Relaxed structures: NiCu4

Biaxial strain was applied to NiCu4 in the (001) plane. Positive strain is tensile. The atoms and the rest of the lattice relaxed, so that the only stress is the imposed one.

NiCu4 (I4/m), relaxed in optPBE-vdW (VASP):
{"group": "I4/m", "cell": {"a": 5.713, "c": 3.632}, "sites": [["Cu", "8h", 0.1009, 0.7015, 0.5], ["Ni", "2a", 0, 0, 0]]}

NiCu4 (I4/m), relaxed in HSE03 (our DFT code):
{"group": "I4/m", "cell": {"a": 5.677, "c": 3.603}, "sites": [["Cu", "8h", 0.101, 0.7018, 0.5], ["Ni", "2a", 0, 0, 0]]}

NiCu4 (I4/m), relaxed in LDA (CP2K):
{"group": "I4/m", "cell": {"a": 5.548, "c": 3.522}, "sites": [["Cu", "8h", 0.1008, 0.7013, 0.5], ["Ni", "2a", 0, 0, 0]]}

NiCu4 (I4/m), -2.4% biaxial strain in the (001) plane, relaxed in r2SCAN (our DFT code):
{"group": "I4/m", "cell": {"a": 5.469, "c": 3.675}, "sites": [["Cu", "8h", 0.1007, 0.7011, 0.5], ["Ni", "2a", 0, 0, 0]]}

NiCu4 (I4/m), -2.4% biaxial strain in the (001) plane, relaxed in PBEsol (our DFT code):
{"group": "I4/m", "cell": {"a": 5.453, "c": 3.66}, "sites": [["Cu", "8h", 0.1006, 0.701, 0.5], ["Ni", "2a", 0, 0, 0]]}

NiCu4 (I4/m), -2.4% biaxial strain in the (001) plane, relaxed in AM05 (VASP):
{"group": "I4/m", "cell": {"a": 5.455, "c": 3.661}, "sites": [["Cu", "8h", 0.1007, 0.701, 0.5], ["Ni", "2a", 0, 0, 0]]}

NiCu4 (I4/m), -2.4% biaxial strain in the (001) plane, relaxed in optPBE-vdW (VASP):
{"group": "I4/m", "cell": {"a": 5.576, "c": 3.746}, "sites": [["Cu", "8h", 0.1009, 0.7012, 0.5], ["Ni", "2a", 0, 0, 0]]}

NiCu4 (I4/m), -2.4% biaxial strain in the (001) plane, relaxed in r2SCAN+rVV10 (our DFT code):
{"group": "I4/m", "cell": {"a": 5.449, "c": 3.659}, "sites": [["Cu", "8h", 0.1006, 0.701, 0.5], ["Ni", "2a", 0, 0, 0]]}

NiCu4 (I4/m), -2.4% biaxial strain in the (001) plane, relaxed in HSE03 (our DFT code):
{"group": "I4/m", "cell": {"a": 5.541, "c": 3.709}, "sites": [["Cu", "8h", 0.101, 0.7015, 0.5], ["Ni", "2a", 0, 0, 0]]}

NiCu4 (I4/m), -2.4% biaxial strain in the (001) plane, relaxed in HSE06 (our DFT code):
{"group": "I4/m", "cell": {"a": 5.539, "c": 3.705}, "sites": [["Cu", "8h", 0.101, 0.7015, 0.5], ["Ni", "2a", 0, 0, 0]]}

NiCu4 (I4/m), -1.2% biaxial strain in the (001) plane, relaxed in r2SCAN (our DFT code):
{"group": "I4/m", "cell": {"a": 5.537, "c": 3.621}, "sites": [["Cu", "8h", 0.1007, 0.7012, 0.5], ["Ni", "2a", 0, 0, 0]]}

NiCu4 (I4/m), -1.2% biaxial strain in the (001) plane, relaxed in PBEsol (our DFT code):
{"group": "I4/m", "cell": {"a": 5.52, "c": 3.607}, "sites": [["Cu", "8h", 0.1007, 0.7011, 0.5], ["Ni", "2a", 0, 0, 0]]}

NiCu4 (I4/m), -1.2% biaxial strain in the (001) plane, relaxed in AM05 (VASP):
{"group": "I4/m", "cell": {"a": 5.522, "c": 3.608}, "sites": [["Cu", "8h", 0.1007, 0.7012, 0.5], ["Ni", "2a", 0, 0, 0]]}

NiCu4 (I4/m), -1.2% biaxial strain in the (001) plane, relaxed in optPBE-vdW (VASP):
{"group": "I4/m", "cell": {"a": 5.644, "c": 3.691}, "sites": [["Cu", "8h", 0.1009, 0.7014, 0.5], ["Ni", "2a", 0, 0, 0]]}

NiCu4 (I4/m), -1.2% biaxial strain in the (001) plane, relaxed in r2SCAN+rVV10 (our DFT code):
{"group": "I4/m", "cell": {"a": 5.516, "c": 3.604}, "sites": [["Cu", "8h", 0.1007, 0.7011, 0.5], ["Ni", "2a", 0, 0, 0]]}

NiCu4 (I4/m), -1.2% biaxial strain in the (001) plane, relaxed in HSE03 (our DFT code):
{"group": "I4/m", "cell": {"a": 5.609, "c": 3.658}, "sites": [["Cu", "8h", 0.101, 0.7017, 0.5], ["Ni", "2a", 0, 0, 0]]}

NiCu4 (I4/m), -1.2% biaxial strain in the (001) plane, relaxed in HSE06 (our DFT code):
{"group": "I4/m", "cell": {"a": 5.607, "c": 3.654}, "sites": [["Cu", "8h", 0.101, 0.7017, 0.5], ["Ni", "2a", 0, 0, 0]]}

NiCu4 (I4/m), +1.2% biaxial strain in the (001) plane, relaxed in r2SCAN (our DFT code):
{"group": "I4/m", "cell": {"a": 5.671, "c": 3.499}, "sites": [["Cu", "8h", 0.1008, 0.7013, 0.5], ["Ni", "2a", 0, 0, 0]]}

NiCu4 (I4/m), +1.2% biaxial strain in the (001) plane, relaxed in PBEsol (our DFT code):
{"group": "I4/m", "cell": {"a": 5.654, "c": 3.488}, "sites": [["Cu", "8h", 0.1008, 0.7013, 0.5], ["Ni", "2a", 0, 0, 0]]}

NiCu4 (I4/m), +1.2% biaxial strain in the (001) plane, relaxed in AM05 (VASP):
{"group": "I4/m", "cell": {"a": 5.656, "c": 3.489}, "sites": [["Cu", "8h", 0.1008, 0.7013, 0.5], ["Ni", "2a", 0, 0, 0]]}

NiCu4 (I4/m), +1.2% biaxial strain in the (001) plane, relaxed in optPBE-vdW (VASP):
{"group": "I4/m", "cell": {"a": 5.782, "c": 3.57}, "sites": [["Cu", "8h", 0.1009, 0.7016, 0.5], ["Ni", "2a", 0, 0, 0]]}

NiCu4 (I4/m), +1.2% biaxial strain in the (001) plane, relaxed in r2SCAN+rVV10 (our DFT code):
{"group": "I4/m", "cell": {"a": 5.65, "c": 3.483}, "sites": [["Cu", "8h", 0.1008, 0.7013, 0.5], ["Ni", "2a", 0, 0, 0]]}

NiCu4 (I4/m), +1.2% biaxial strain in the (001) plane, relaxed in HSE03 (our DFT code):
{"group": "I4/m", "cell": {"a": 5.745, "c": 3.549}, "sites": [["Cu", "8h", 0.1009, 0.702, 0.5], ["Ni", "2a", 0, 0, 0]]}

NiCu4 (I4/m), +1.2% biaxial strain in the (001) plane, relaxed in HSE06 (our DFT code):
{"group": "I4/m", "cell": {"a": 5.743, "c": 3.546}, "sites": [["Cu", "8h", 0.1009, 0.702, 0.5], ["Ni", "2a", 0, 0, 0]]}

NiCu4 (I4/m), +2.4% biaxial strain in the (001) plane, relaxed in r2SCAN (our DFT code):
{"group": "I4/m", "cell": {"a": 5.738, "c": 3.437}, "sites": [["Cu", "8h", 0.1008, 0.7014, 0.5], ["Ni", "2a", 0, 0, 0]]}

NiCu4 (I4/m), +2.4% biaxial strain in the (001) plane, relaxed in PBEsol (our DFT code):
{"group": "I4/m", "cell": {"a": 5.721, "c": 3.426}, "sites": [["Cu", "8h", 0.1008, 0.7013, 0.5], ["Ni", "2a", 0, 0, 0]]}

NiCu4 (I4/m), +2.4% biaxial strain in the (001) plane, relaxed in AM05 (VASP):
{"group": "I4/m", "cell": {"a": 5.723, "c": 3.428}, "sites": [["Cu", "8h", 0.1008, 0.7014, 0.5], ["Ni", "2a", 0, 0, 0]]}

NiCu4 (I4/m), +2.4% biaxial strain in the (001) plane, relaxed in optPBE-vdW (VASP):
{"group": "I4/m", "cell": {"a": 5.85, "c": 3.508}, "sites": [["Cu", "8h", 0.1009, 0.7017, 0.5], ["Ni", "2a", 0, 0, 0]]}

NiCu4 (I4/m), +2.4% biaxial strain in the (001) plane, relaxed in r2SCAN+rVV10 (our DFT code):
{"group": "I4/m", "cell": {"a": 5.717, "c": 3.421}, "sites": [["Cu", "8h", 0.1008, 0.7013, 0.5], ["Ni", "2a", 0, 0, 0]]}

NiCu4 (I4/m), +2.4% biaxial strain in the (001) plane, relaxed in HSE03 (our DFT code):
{"group": "I4/m", "cell": {"a": 5.813, "c": 3.489}, "sites": [["Cu", "8h", 0.1008, 0.7022, 0.5], ["Ni", "2a", 0, 0, 0]]}

NiCu4 (I4/m), +2.4% biaxial strain in the (001) plane, relaxed in HSE06 (our DFT code):
{"group": "I4/m", "cell": {"a": 5.811, "c": 3.487}, "sites": [["Cu", "8h", 0.1008, 0.7022, 0.5], ["Ni", "2a", 0, 0, 0]]}

NiCu4 (I4/m), +2.4% biaxial strain in the (001) plane, relaxed in LDA (CP2K):
{"group": "I4/m", "cell": {"a": 5.681, "c": 3.398}, "sites": [["Cu", "8h", 0.1006, 0.7015, 0.5], ["Ni", "2a", 0, 0, 0]]}

NiCu4 (I4/m), +2.4% biaxial strain in the (001) plane, other dimensions held, relaxed in r2SCAN (our DFT code):
{"group": "I4/m", "cell": {"a": 5.738, "c": 3.561}, "sites": [["Cu", "8h", 0.1009, 0.7016, 0.5], ["Ni", "2a", 0, 0, 0]]}

NiCu4 (I4/m), +2.4% biaxial strain in the (001) plane, other dimensions held, relaxed in PBEsol (our DFT code):
{"group": "I4/m", "cell": {"a": 5.721, "c": 3.548}, "sites": [["Cu", "8h", 0.1009, 0.7015, 0.5], ["Ni", "2a", 0, 0, 0]]}

NiCu4 (I4/m), +2.4% biaxial strain in the (001) plane, other dimensions held, relaxed in AM05 (VASP):
{"group": "I4/m", "cell": {"a": 5.723, "c": 3.55}, "sites": [["Cu", "8h", 0.1009, 0.7016, 0.5], ["Ni", "2a", 0, 0, 0]]}

NiCu4 (I4/m), +2.4% biaxial strain in the (001) plane, other dimensions held, relaxed in optPBE-vdW (VASP):
{"group": "I4/m", "cell": {"a": 5.85, "c": 3.631}, "sites": [["Cu", "8h", 0.1011, 0.7018, 0.5], ["Ni", "2a", 0, 0, 0]]}

NiCu4 (I4/m), +2.4% biaxial strain in the (001) plane, other dimensions held, relaxed in r2SCAN+rVV10 (our DFT code):
{"group": "I4/m", "cell": {"a": 5.717, "c": 3.544}, "sites": [["Cu", "8h", 0.1009, 0.7015, 0.5], ["Ni", "2a", 0, 0, 0]]}

NiCu4 (I4/m), +2.4% biaxial strain in the (001) plane, other dimensions held, relaxed in HSE03 (our DFT code):
{"group": "I4/m", "cell": {"a": 5.813, "c": 3.603}, "sites": [["Cu", "8h", 0.1011, 0.7024, 0.5], ["Ni", "2a", 0, 0, 0]]}

NiCu4 (I4/m), +2.4% biaxial strain in the (001) plane, other dimensions held, relaxed in HSE06 (our DFT code):
{"group": "I4/m", "cell": {"a": 5.811, "c": 3.599}, "sites": [["Cu", "8h", 0.101, 0.7025, 0.5], ["Ni", "2a", 0, 0, 0]]}
